Relaxed structures from a DFT study of Se on Ge's site in Ge (Fd-3m); neutral

They can include metastable forms, forms that only their symmetry keeps from distorting, and reference structures, such as a clean host or a free molecule. Many lattices were held, and may come from another functional.

A supercell with the defect (63 Ge and 1 Se atoms), relaxed in r2SCAN:
64
Lattice="0 0 11.3609 0 -11.3609 0 11.3609 0 0" pbc="T T T"
Se 0.709 -10.651 0.711
Ge 6.391 -10.651 0.711
Ge 3.567 -7.794 0.727
Ge 9.213 -7.793 0.695
Ge 0.71 -4.97 0.711
Ge 6.391 -4.971 0.711
Ge 3.57 -2.148 0.696
Ge 9.213 -2.148 0.727
Ge 4.981 -9.23 2.133
Ge 2.131 -6.381 2.133
Ge 7.806 -6.385 2.134
Ge 4.977 -3.556 2.134
Ge 10.65 -3.56 2.133
Ge 7.8 -0.711 2.133
Ge 10.566 -9.147 2.215
Ge 2.215 -0.793 2.214
Ge 9.212 -10.666 3.569
Ge 3.569 -10.636 3.57
Ge 0.725 -7.793 3.57
Ge 6.395 -7.808 3.554
Ge 3.553 -4.966 3.554
Ge 9.229 -4.975 3.554
Ge 0.695 -2.147 3.568
Ge 6.387 -2.133 3.554
Ge 2.132 -9.229 4.982
Ge 7.805 -9.228 4.977
Ge 4.97 -6.391 4.971
Ge 10.648 -6.385 4.978
Ge 2.133 -3.555 4.977
Ge 7.812 -3.55 4.971
Ge 4.977 -0.714 4.978
Ge 10.65 -0.711 4.981
Ge 0.71 -10.651 6.392
Ge 6.391 -10.651 6.392
Ge 3.553 -7.808 6.396
Ge 9.228 -7.808 6.388
Ge 0.71 -4.97 6.392
Ge 6.391 -4.97 6.391
Ge 3.553 -2.133 6.388
Ge 9.229 -2.133 6.396
Ge 4.977 -9.228 7.806
Ge 10.65 -9.229 7.802
Ge 2.134 -6.385 7.806
Ge 7.811 -6.39 7.812
Ge 4.971 -3.55 7.812
Ge 10.649 -3.555 7.807
Ge 2.132 -0.711 7.802
Ge 7.806 -0.713 7.806
Ge 3.569 -10.666 9.214
Ge 9.213 -10.635 9.214
Ge 0.694 -7.793 9.214
Ge 6.386 -7.808 9.229
Ge 3.553 -4.975 9.23
Ge 9.229 -4.966 9.229
Ge 0.727 -2.147 9.215
Ge 6.396 -2.133 9.229
Ge 2.213 -9.147 10.568
Ge 4.976 -6.386 10.65
Ge 7.806 -3.556 10.649
Ge 10.566 -0.794 10.568
Ge 4.982 -0.712 10.65
Ge 7.801 -9.229 10.65
Ge 10.65 -6.38 10.65
Ge 2.133 -3.56 10.651

A supercell with the defect (215 Ge and 1 Se atoms), relaxed in r2SCAN:
216
Lattice="0 0 17.0413 0 -17.0413 0 17.0413 0 0" pbc="T T T"
Se 0.7 -16.323 0.718
Ge 6.405 -16.334 0.707
Ge 12.06 -16.335 0.706
Ge 3.584 -13.464 0.725
Ge 9.233 -13.489 0.71
Ge 14.897 -13.478 0.673
Ge 12.071 -10.651 0.702
Ge 0.714 -10.641 0.706
Ge 6.405 -10.645 0.71
Ge 3.556 -7.811 0.71
Ge 9.234 -7.815 0.709
Ge 14.91 -7.812 0.709
Ge 0.713 -4.985 0.706
Ge 6.393 -4.973 0.71
Ge 12.064 -4.987 0.709
Ge 14.883 -2.164 0.724
Ge 3.561 -2.141 0.702
Ge 9.231 -2.136 0.71
Ge 4.989 -14.912 2.129
Ge 10.647 -14.909 2.132
Ge 2.139 -12.052 2.126
Ge 7.814 -12.066 2.134
Ge 13.489 -12.069 2.132
Ge 4.977 -9.226 2.131
Ge 10.652 -9.231 2.131
Ge 16.329 -9.227 2.133
Ge 2.133 -6.393 2.136
Ge 7.812 -6.392 2.133
Ge 13.487 -6.394 2.133
Ge 4.973 -3.552 2.14
Ge 10.647 -3.557 2.13
Ge 16.333 -3.568 2.128
Ge 7.814 -0.712 2.135
Ge 13.471 -0.719 2.126
Ge 16.239 -14.82 2.221
Ge 2.207 -0.786 2.248
Ge 12.072 -13.494 3.548
Ge 9.236 -10.652 3.55
Ge 14.914 -10.652 3.548
Ge 12.073 -7.816 3.549
Ge 14.898 -16.368 3.563
Ge 3.584 -16.316 3.577
Ge 9.233 -16.332 3.552
Ge 0.747 -13.479 3.563
Ge 6.399 -13.487 3.554
Ge 3.56 -10.643 3.554
Ge 0.711 -7.812 3.552
Ge 6.395 -7.811 3.551
Ge 3.55 -4.972 3.554
Ge 9.232 -4.975 3.55
Ge 14.908 -4.979 3.553
Ge 0.695 -2.163 3.576
Ge 6.393 -2.13 3.554
Ge 12.063 -2.141 3.553
Ge 2.139 -14.915 4.99
Ge 7.814 -14.908 4.975
Ge 13.489 -14.91 4.972
Ge 4.972 -12.068 4.973
Ge 10.651 -12.069 4.973
Ge 16.33 -12.069 4.972
Ge 2.133 -9.225 4.975
Ge 7.813 -9.23 4.972
Ge 13.489 -9.231 4.973
Ge 4.972 -6.391 4.973
Ge 10.65 -6.392 4.971
Ge 16.329 -6.394 4.975
Ge 2.134 -3.56 4.991
Ge 7.811 -3.552 4.973
Ge 13.488 -3.553 4.973
Ge 4.982 -0.714 4.992
Ge 10.646 -0.712 4.974
Ge 16.335 -0.718 4.989
Ge 0.714 -16.335 6.401
Ge 6.406 -16.331 6.397
Ge 12.071 -16.339 6.39
Ge 3.56 -13.488 6.398
Ge 9.236 -13.491 6.39
Ge 14.914 -13.494 6.389
Ge 0.718 -10.651 6.39
Ge 6.395 -10.65 6.391
Ge 12.075 -10.655 6.387
Ge 3.553 -7.808 6.395
Ge 9.233 -7.813 6.39
Ge 14.912 -7.816 6.389
Ge 0.711 -4.986 6.396
Ge 6.392 -4.972 6.391
Ge 12.07 -4.975 6.391
Ge 3.553 -2.133 6.396
Ge 9.228 -2.132 6.394
Ge 14.908 -2.14 6.398
Ge 4.977 -14.911 7.815
Ge 10.652 -14.91 7.81
Ge 16.329 -14.909 7.814
Ge 2.133 -12.066 7.816
Ge 7.813 -12.07 7.811
Ge 13.489 -12.068 7.81
Ge 4.971 -9.229 7.812
Ge 10.651 -9.232 7.81
Ge 16.33 -9.231 7.81
Ge 2.129 -6.39 7.821
Ge 7.811 -6.39 7.812
Ge 13.49 -6.393 7.811
Ge 4.971 -3.551 7.817
Ge 10.649 -3.551 7.812
Ge 16.331 -3.557 7.814
Ge 2.133 -0.713 7.819
Ge 7.81 -0.708 7.82
Ge 13.488 -0.712 7.816
Ge 3.556 -16.331 9.231
Ge 9.234 -16.332 9.227
Ge 14.91 -16.332 9.229
Ge 0.711 -13.489 9.229
Ge 6.395 -13.49 9.23
Ge 12.073 -13.492 9.225
Ge 9.233 -10.651 9.229
Ge 14.912 -10.652 9.225
Ge 3.553 -10.646 9.233
Ge 0.711 -7.815 9.227
Ge 6.392 -7.81 9.231
Ge 12.071 -7.813 9.228
Ge 3.552 -4.972 9.232
Ge 9.231 -4.971 9.231
Ge 14.911 -4.975 9.229
Ge 0.71 -2.137 9.23
Ge 6.392 -2.132 9.232
Ge 12.067 -2.132 9.232
Ge 2.133 -14.906 10.648
Ge 7.812 -14.908 10.65
Ge 13.487 -14.909 10.648
Ge 10.65 -12.07 10.649
Ge 16.329 -12.067 10.648
Ge 13.49 -9.23 10.649
Ge 16.328 -6.392 10.649
Ge 13.488 -3.552 10.65
Ge 10.641 -0.709 10.65
Ge 16.326 -0.713 10.647
Ge 4.972 -12.068 10.651
Ge 2.129 -9.221 10.651
Ge 7.811 -9.229 10.651
Ge 4.969 -6.388 10.653
Ge 10.649 -6.391 10.651
Ge 2.129 -3.55 10.653
Ge 7.808 -3.549 10.653
Ge 4.97 -0.709 10.653
Ge 0.713 -16.335 12.056
Ge 6.393 -16.331 12.068
Ge 12.064 -16.332 12.054
Ge 3.55 -13.487 12.069
Ge 9.232 -13.491 12.066
Ge 14.908 -13.488 12.062
Ge 6.392 -10.65 12.07
Ge 12.07 -10.65 12.067
Ge 0.711 -10.645 12.056
Ge 3.552 -7.809 12.069
Ge 9.231 -7.811 12.07
Ge 14.911 -7.812 12.066
Ge 0.71 -4.974 12.067
Ge 6.393 -4.973 12.068
Ge 12.071 -4.972 12.069
Ge 3.554 -2.134 12.07
Ge 9.229 -2.132 12.069
Ge 14.907 -2.131 12.068
Ge 4.973 -14.901 13.489
Ge 10.647 -14.911 13.484
Ge 16.333 -14.913 13.473
Ge 2.134 -12.05 13.481
Ge 7.812 -12.068 13.489
Ge 13.489 -12.069 13.488
Ge 4.971 -9.225 13.49
Ge 10.649 -9.229 13.491
Ge 16.331 -9.227 13.484
Ge 2.129 -6.388 13.491
Ge 7.808 -6.388 13.492
Ge 13.488 -6.392 13.489
Ge 4.971 -3.55 13.491
Ge 10.645 -3.552 13.489
Ge 16.322 -3.553 13.488
Ge 2.126 -0.706 13.485
Ge 7.808 -0.709 13.491
Ge 13.469 -0.715 13.479
Ge 3.561 -16.339 14.9
Ge 9.231 -16.331 14.905
Ge 14.883 -16.317 14.877
Ge 0.695 -13.465 14.878
Ge 6.393 -13.487 14.911
Ge 12.063 -13.488 14.9
Ge 3.553 -10.645 14.909
Ge 9.228 -10.647 14.91
Ge 14.908 -10.643 14.901
Ge 0.71 -7.811 14.905
Ge 6.392 -7.809 14.91
Ge 12.067 -7.809 14.909
Ge 3.554 -4.971 14.908
Ge 9.229 -4.973 14.909
Ge 14.907 -4.973 14.911
Ge 0.718 -2.142 14.899
Ge 6.392 -2.133 14.908
Ge 12.065 -2.134 14.907
Ge 7.814 -14.906 16.329
Ge 13.471 -14.916 16.322
Ge 2.207 -14.793 16.255
Ge 10.646 -12.067 16.329
Ge 16.335 -12.052 16.323
Ge 4.982 -12.05 16.328
Ge 2.133 -9.222 16.329
Ge 7.81 -9.221 16.334
Ge 13.488 -9.226 16.329
Ge 4.97 -6.388 16.333
Ge 10.641 -6.391 16.333
Ge 16.327 -6.394 16.328
Ge 2.126 -3.556 16.335
Ge 7.808 -3.55 16.333
Ge 13.469 -3.562 16.327
Ge 16.212 -0.788 16.253
Ge 4.977 -0.706 16.336
Ge 10.642 -0.713 16.328

A supercell with the defect (63 Ge and 1 Se atoms), relaxed in HSE06 with r2SCAN's correction to the forces for the k-mesh:
64
Lattice="0 0 11.3504 0 -11.3504 0 11.3504 0 0" pbc="T T T"
Se 0.71 -10.642 0.709
Ge 6.385 -10.642 0.709
Ge 3.565 -7.787 0.724
Ge 9.206 -7.787 0.693
Ge 0.71 -4.967 0.709
Ge 6.385 -4.967 0.709
Ge 3.565 -2.146 0.693
Ge 9.206 -2.146 0.724
Ge 4.975 -9.22 2.131
Ge 2.129 -6.374 2.131
Ge 7.798 -6.379 2.131
Ge 4.97 -3.551 2.131
Ge 10.639 -3.556 2.131
Ge 7.793 -0.71 2.131
Ge 10.56 -9.141 2.209
Ge 2.207 -0.788 2.209
Ge 6.39 -7.802 3.549
Ge 3.55 -4.962 3.549
Ge 9.221 -4.971 3.549
Ge 6.381 -2.132 3.549
Ge 9.206 -10.657 3.563
Ge 3.565 -10.627 3.563
Ge 0.726 -7.787 3.563
Ge 0.695 -2.146 3.563
Ge 2.129 -9.22 4.976
Ge 7.798 -9.219 4.972
Ge 4.965 -6.384 4.966
Ge 10.638 -6.379 4.972
Ge 2.13 -3.551 4.972
Ge 7.803 -3.546 4.966
Ge 4.97 -0.711 4.972
Ge 10.639 -0.71 4.976
Ge 0.71 -10.642 6.384
Ge 6.385 -10.642 6.384
Ge 3.55 -7.802 6.389
Ge 9.221 -7.802 6.379
Ge 0.71 -4.967 6.384
Ge 6.385 -4.967 6.384
Ge 3.55 -2.132 6.379
Ge 9.221 -2.132 6.389
Ge 4.97 -9.219 7.799
Ge 10.639 -9.22 7.795
Ge 2.13 -6.379 7.799
Ge 7.803 -6.384 7.805
Ge 10.638 -3.551 7.799
Ge 4.965 -3.546 7.805
Ge 2.129 -0.71 7.795
Ge 7.798 -0.711 7.799
Ge 3.565 -10.657 9.204
Ge 9.206 -10.627 9.204
Ge 0.695 -7.787 9.204
Ge 6.381 -7.802 9.219
Ge 3.55 -4.971 9.219
Ge 9.221 -4.962 9.219
Ge 0.726 -2.146 9.204
Ge 6.39 -2.132 9.219
Ge 7.793 -9.22 10.64
Ge 2.207 -9.141 10.562
Ge 4.97 -6.379 10.639
Ge 10.639 -6.374 10.64
Ge 2.129 -3.556 10.64
Ge 7.798 -3.551 10.639
Ge 10.56 -0.788 10.562
Ge 4.975 -0.71 10.64

A supercell with the defect (63 Ge and 1 Se atoms), relaxed in PBEsol with r2SCAN's correction to the forces for the k-mesh:
64
Lattice="0 0 11.4023 0 -11.4023 0 11.4023 0 0" pbc="T T T"
Se 0.714 -10.691 0.712
Ge 6.415 -10.691 0.712
Ge 3.582 -7.822 0.734
Ge 9.248 -7.822 0.69
Ge 0.714 -4.989 0.712
Ge 6.415 -4.989 0.712
Ge 3.582 -2.157 0.69
Ge 9.248 -2.157 0.734
Ge 5.001 -9.261 2.141
Ge 2.139 -6.399 2.141
Ge 7.834 -6.409 2.144
Ge 4.991 -3.566 2.144
Ge 10.687 -3.576 2.141
Ge 7.824 -0.714 2.141
Ge 10.612 -9.187 2.215
Ge 2.214 -0.788 2.215
Ge 3.582 -10.669 3.58
Ge 9.248 -10.713 3.58
Ge 0.736 -7.822 3.58
Ge 6.419 -7.836 3.566
Ge 3.568 -4.985 3.566
Ge 9.262 -4.994 3.566
Ge 0.692 -2.157 3.58
Ge 6.41 -2.143 3.566
Ge 2.139 -9.261 5.003
Ge 7.834 -9.258 4.993
Ge 4.988 -6.413 4.99
Ge 10.684 -6.409 4.993
Ge 2.142 -3.566 4.993
Ge 7.838 -3.563 4.99
Ge 4.991 -0.717 4.993
Ge 10.687 -0.714 5.003
Ge 0.714 -10.691 6.413
Ge 6.415 -10.691 6.413
Ge 3.568 -7.836 6.417
Ge 9.262 -7.836 6.408
Ge 0.714 -4.989 6.413
Ge 6.415 -4.989 6.413
Ge 3.568 -2.143 6.408
Ge 9.262 -2.143 6.417
Ge 4.991 -9.258 7.836
Ge 10.687 -9.261 7.826
Ge 2.142 -6.409 7.836
Ge 7.838 -6.413 7.84
Ge 4.988 -3.563 7.84
Ge 10.684 -3.566 7.836
Ge 2.139 -0.714 7.826
Ge 7.834 -0.717 7.836
Ge 3.582 -10.713 9.246
Ge 9.248 -10.669 9.246
Ge 0.692 -7.822 9.246
Ge 0.736 -2.157 9.246
Ge 6.41 -7.836 9.26
Ge 3.568 -4.994 9.26
Ge 9.262 -4.985 9.26
Ge 6.419 -2.143 9.26
Ge 2.214 -9.187 10.614
Ge 10.612 -0.788 10.614
Ge 7.824 -9.261 10.688
Ge 4.991 -6.409 10.686
Ge 10.687 -6.399 10.688
Ge 2.139 -3.576 10.688
Ge 7.834 -3.566 10.686
Ge 5.001 -0.714 10.688
